Relaxed structures: GaBNSb

Hydrostatic pressure was applied to GaBNSb. The atoms and the lattice relaxed at each pressure.

GaBNSb (R3m), at 3 GPa, relaxed in PBEsol (VASP):
{"group": "R3m", "cell": {"a": 3.433, "c": 17.201}, "sites": [["B", "3a", 0, 0, 0.5235], ["Ga", "3a", 0, 0, 0.9804], ["N", "3a", 0, 0, 0.6129], ["Sb", "3a", 0, 0, 0.1332]]}

GaBNSb (R3m), at 6 GPa, relaxed in PBEsol (VASP):
{"group": "R3m", "cell": {"a": 3.405, "c": 17.081}, "sites": [["B", "3a", 0, 0, 0.4766], ["Ga", "3a", 0, 0, 0.0195], ["N", "3a", 0, 0, 0.3867], ["Sb", "3a", 0, 0, 0.8672]]}

GaBNSb (R3m), at 9 GPa, relaxed in PBEsol (VASP):
{"group": "R3m", "cell": {"a": 3.379, "c": 16.976}, "sites": [["B", "3a", 0, 0, 0.4765], ["Ga", "3a", 0, 0, 0.0195], ["N", "3a", 0, 0, 0.3864], ["Sb", "3a", 0, 0, 0.8676]]}

GaBNSb (R3m), at 12 GPa, relaxed in PBEsol (VASP):
{"group": "R3m", "cell": {"a": 3.355, "c": 16.887}, "sites": [["B", "3a", 0, 0, 0.4765], ["Ga", "3a", 0, 0, 0.0194], ["N", "3a", 0, 0, 0.3861], ["Sb", "3a", 0, 0, 0.868]]}
